Relaxed structures: SrPd2PAs

In SrPd2PAs, every Sr atom was replaced by Ca, Ba or Eu. Each began in the structure of SrPd2PAs, and the atoms and the lattice relaxed within its symmetry.

BaPd2PAs (P4mm), relaxed in PBE (VASP):
{"group": "P4mm", "cell": {"a": 4.348, "c": 5.799}, "sites": [["As", "1b", 0.5, 0.5, 0.2658], ["Ba", "1a", 0, 0, 0.9977], ["P", "1b", 0.5, 0.5, 0.7047], ["Pd", "2c", 0, 0.5, 0.5159]]}

CaPd2PAs (P4mm), held on the lattice of SrPd2PAs, relaxed in PBE (VASP):
{"group": "P4mm", "cell": {"a": 4.269, "c": 5.374}, "sites": [["As", "1b", 0.5, 0.5, 0.2191], ["Ca", "1a", 0, 0, 0.9916], ["P", "1b", 0.5, 0.5, 0.7491], ["Pd", "2c", 0, 0.5, 0.5201]]}
